Relaxed structures: VPt7

Films of VPt7 with (100) faces were cut to different thicknesses. Each has the bulk's composition, and bare surfaces. The in-plane lattice was held at the bulk's, and all atoms relaxed.

VPt7 (I4/mmm), spin-polarized, relaxed in PBEsol:
{"group": "I4/mmm", "cell": {"a": 3.891, "c": 15.554}, "sites": [["Pt", "2b", 0, 0, 0.5], ["Pt", "4e", 0, 0, 0.2529], ["Pt", "8g", 0, 0.5, 0.1194], ["V", "2a", 0, 0, 0]]}

The (100) surface of VPt7 (I4/mmm), 3.9 Å film, spin-polarized, relaxed in PBEsol:
16
Lattice="15.554 0 0 0 3.8912 0 0 0 14.9455" pbc="T T F"
Pt 1.979 0 6.432
Pt 13.575 0 6.432
Pt 0 1.946 6.357
Pt 3.932 1.946 6.522
Pt 11.622 1.946 6.522
Pt 5.958 0 6.67
Pt 9.597 0 6.67
V 7.777 1.946 6.995
V 0 0 7.95
Pt 1.819 1.946 8.276
Pt 13.735 1.946 8.276
Pt 3.845 0 8.423
Pt 11.709 0 8.423
Pt 5.798 1.946 8.513
Pt 9.756 1.946 8.513
Pt 7.777 0 8.588

The (100) surface of VPt7 (I4/mmm), 5.8 Å film, spin-polarized, relaxed in r2SCAN:
24
Lattice="15.734 0 0 0 3.9081 0 0 0 16.8911" pbc="T T F"
Pt 5.949 0 6.535
Pt 9.786 0 6.535
Pt 3.927 1.954 6.529
Pt 11.807 1.954 6.529
Pt 1.917 0 6.601
Pt 13.817 0 6.601
Pt 0 1.954 6.608
V 7.867 1.954 6.554
V 0 0 8.446
Pt 3.986 0 8.446
Pt 7.867 0 8.446
Pt 11.748 0 8.446
Pt 1.946 1.954 8.446
Pt 5.991 1.954 8.446
Pt 9.743 1.954 8.446
Pt 13.788 1.954 8.446
Pt 1.917 0 10.291
Pt 13.817 0 10.291
Pt 0 1.954 10.283
V 7.867 1.954 10.337
Pt 5.949 0 10.356
Pt 9.786 0 10.356
Pt 3.927 1.954 10.362
Pt 11.807 1.954 10.362

The (100) surface of VPt7 (I4/mmm), 5.8 Å film, spin-polarized, relaxed in PBEsol:
24
Lattice="15.554 0 0 0 3.8912 0 0 0 16.8911" pbc="T T F"
Pt 5.972 0 6.502
Pt 9.582 0 6.502
Pt 3.916 1.946 6.539
Pt 11.638 1.946 6.539
Pt 1.91 0 6.614
Pt 13.644 0 6.614
Pt 0 1.946 6.634
V 7.777 1.946 6.592
V 0 0 8.446
Pt 3.982 0 8.446
Pt 7.777 0 8.446
Pt 11.572 0 8.446
Pt 1.951 1.946 8.446
Pt 5.943 1.946 8.446
Pt 9.611 1.946 8.446
Pt 13.603 1.946 8.446
Pt 1.91 0 10.277
Pt 13.644 0 10.277
Pt 0 1.946 10.257
V 7.777 1.946 10.299
Pt 5.972 0 10.389
Pt 9.582 0 10.389
Pt 3.916 1.946 10.352
Pt 11.638 1.946 10.352

The (100) surface of VPt7 (I4/mmm), 7.8 Å film, spin-polarized, relaxed in r2SCAN:
32
Lattice="15.734 0 0 0 3.9081 0 0 0 18.8366" pbc="T T F"
Pt 5.941 0 6.546
Pt 9.793 0 6.546
Pt 0 1.954 6.513
Pt 1.968 0 6.576
Pt 13.766 0 6.576
Pt 3.942 1.954 6.569
V 7.867 1.954 6.599
Pt 11.792 1.954 6.569
V 0 0 8.198
Pt 7.867 0 8.402
Pt 1.867 1.954 8.435
Pt 13.867 1.954 8.435
Pt 3.989 0 8.476
Pt 11.745 0 8.476
Pt 6.02 1.954 8.482
Pt 9.714 1.954 8.482
Pt 1.847 0 10.355
Pt 6 0 10.402
Pt 9.734 0 10.402
Pt 13.887 0 10.355
Pt 0 1.954 10.435
Pt 3.878 1.954 10.361
Pt 11.856 1.954 10.361
V 7.867 1.954 10.639
V 0 0 12.237
Pt 3.925 0 12.267
Pt 7.867 0 12.323
Pt 11.809 0 12.267
Pt 1.926 1.954 12.291
Pt 5.899 1.954 12.261
Pt 9.836 1.954 12.261
Pt 13.808 1.954 12.291

The (100) surface of VPt7 (I4/mmm), 7.8 Å film, spin-polarized, relaxed in PBEsol:
32
Lattice="15.554 0 0 0 3.8912 0 0 0 18.8366" pbc="T T F"
Pt 1.976 0 6.545
Pt 13.578 0 6.545
Pt 0 1.946 6.481
Pt 5.966 0 6.577
Pt 9.588 0 6.577
Pt 3.951 1.946 6.566
Pt 11.603 1.946 6.566
V 7.777 1.946 6.714
V 0 0 8.146
Pt 1.873 1.946 8.384
Pt 13.681 1.946 8.384
Pt 3.958 0 8.464
Pt 7.777 0 8.482
Pt 11.596 0 8.464
Pt 5.949 1.946 8.536
Pt 9.605 1.946 8.536
Pt 1.828 0 10.301
Pt 13.726 0 10.301
Pt 0 1.946 10.354
Pt 3.819 1.946 10.373
Pt 11.735 1.946 10.373
Pt 5.904 0 10.453
Pt 9.65 0 10.453
V 7.777 1.946 10.69
V 0 0 12.123
Pt 3.826 0 12.271
Pt 11.728 0 12.271
Pt 1.811 1.946 12.26
Pt 5.801 1.946 12.292
Pt 9.753 1.946 12.292
Pt 13.743 1.946 12.26
Pt 7.777 0 12.356

The (100) surface of VPt7 (I4/mmm), 9.7 Å film, spin-polarized, relaxed in r2SCAN:
40
Lattice="15.734 0 0 0 3.9081 0 0 0 20.7821" pbc="T T F"
Pt 5.917 0 6.534
Pt 9.817 0 6.534
Pt 0 1.954 6.546
Pt 1.945 0 6.576
Pt 13.789 0 6.576
Pt 3.908 1.954 6.56
V 7.867 1.954 6.585
Pt 11.826 1.954 6.56
V 0 0 8.25
Pt 7.867 0 8.38
Pt 3.968 0 8.496
Pt 11.766 0 8.496
Pt 1.882 1.954 8.456
Pt 5.974 1.954 8.454
Pt 9.761 1.954 8.454
Pt 13.852 1.954 8.456
Pt 1.817 0 10.391
Pt 6.01 0 10.391
Pt 9.724 0 10.391
Pt 13.917 0 10.391
Pt 0 1.954 10.391
Pt 3.856 1.954 10.391
V 7.867 1.954 10.391
Pt 11.878 1.954 10.391
Pt 3.968 0 12.287
Pt 11.766 0 12.287
Pt 1.882 1.954 12.326
Pt 5.974 1.954 12.329
Pt 9.761 1.954 12.329
Pt 13.852 1.954 12.326
Pt 7.867 0 12.402
V 0 0 12.532
Pt 1.945 0 14.206
Pt 5.917 0 14.248
Pt 9.817 0 14.248
Pt 13.789 0 14.206
Pt 0 1.954 14.236
Pt 3.908 1.954 14.222
V 7.867 1.954 14.197
Pt 11.826 1.954 14.222

The (100) surface of VPt7 (I4/mmm), 9.7 Å film, spin-polarized, relaxed in PBEsol:
40
Lattice="15.554 0 0 0 3.8912 0 0 0 20.7821" pbc="T T F"
Pt 5.911 0 6.529
Pt 9.643 0 6.529
Pt 1.93 0 6.597
Pt 13.624 0 6.597
Pt 0 1.946 6.578
Pt 3.887 1.946 6.564
V 7.777 1.946 6.61
Pt 11.667 1.946 6.564
V 0 0 8.286
Pt 7.777 0 8.412
Pt 3.937 0 8.479
Pt 11.617 0 8.479
Pt 1.878 1.946 8.466
Pt 5.926 1.946 8.453
Pt 9.628 1.946 8.453
Pt 13.676 1.946 8.466
Pt 1.826 0 10.391
Pt 5.941 0 10.391
Pt 9.613 0 10.391
Pt 13.728 0 10.391
Pt 0 1.946 10.391
Pt 3.849 1.946 10.391
V 7.777 1.946 10.391
Pt 11.705 1.946 10.391
Pt 3.937 0 12.304
Pt 11.617 0 12.304
Pt 1.878 1.946 12.316
Pt 5.926 1.946 12.329
Pt 9.628 1.946 12.329
Pt 13.676 1.946 12.316
Pt 7.777 0 12.37
V 0 0 12.496
Pt 1.93 0 14.185
Pt 13.624 0 14.185
Pt 0 1.946 14.204
Pt 3.887 1.946 14.218
V 7.777 1.946 14.172
Pt 11.667 1.946 14.218
Pt 5.911 0 14.253
Pt 9.643 0 14.253
